Orthorhombic Zr3Si3N4O6 from first principles

Zr3Si3N4O6 was built from Zr3Ti3N4O6 (Amm2; itself made from Ti3N2O3 by substitution) by replacing Ti by Si.

How was it computed?
We optimised the atoms and lattice with plane-wave r2SCAN in VASP, keeping the symmetry. We then ran the hybrid HSE06 (VASP) on the result. For comparison we relaxed it with PBEsol (VASP).

Computing times, on virtual CPUs of a shared Intel Xeon server
Method | k-points | One run
r2SCAN (VASP) | 3×9×9 | 3.3 min on 8 CPUs
PBEsol (VASP) | 3×9×9 | 3.7 min on 4 CPUs
TM (VASP) | 3×9×9 | 5.8 min on 4 CPUs
HSE06 (VASP) | 2×5×5 | 50 min on 16 CPUs
One run is the wall time to compute the 16-atom cell from scratch, at fixed geometry with those k-points, plus any analysis of its bands, orbitals and charges, which differs between methods.

An atom moved by 0.8 Å as the cell relaxed, so its bonds may not be those that it was built with.

Where are the atoms?
The crystal is orthorhombic (Amm2). Its primitive cell in fractional coordinates:
a, b, c = 10.509, 5.66, 5.66 Å; α, β, γ = 35.63°, 90°, 90°
N 0.3445 0.3227 0.3227
N 0.6555 0.3227 0.3227
N 0.1929 0.7242 0.7242
N 0.8071 0.7242 0.7242
O 0 0.1981 0.1981
O 0.6415 0.0098 0.0098
O 0.3585 0.0098 0.0098
O 0.863 0.9451 0.9451
O 0.5 0.7327 0.7327
O 0.137 0.9451 0.9451
Si 0.5 0.2723 0.2723
Si 0.7111 0.8686 0.8686
Si 0.2889 0.8686 0.8686
Zr 0.7821 0.1286 0.1286
Zr 0.2179 0.1286 0.1286
Zr 0 0.7989 0.7989

What is known of its stability?
At 0 K, the machine-learned potential MACE-MPA-0 finds no imaginary vibration in a supercell of 64 atoms.

What does the calculation predict?
Method | Band gap (eV) | Formation energy (eV/atom) | Volume per atom (Å³) | Harmonic-mean electron mass (m_e)
r2SCAN | 2.72 | −2.237 | 12.26 | 1.300
HSE06 | 3.66 | n/a | n/a | n/a
PBEsol | 2.44 | −2.127 | 12.21 | 1.318

In r2SCAN the gap is indirect; the valence edge is mainly N p and O p; the conduction edge is mainly Zr d.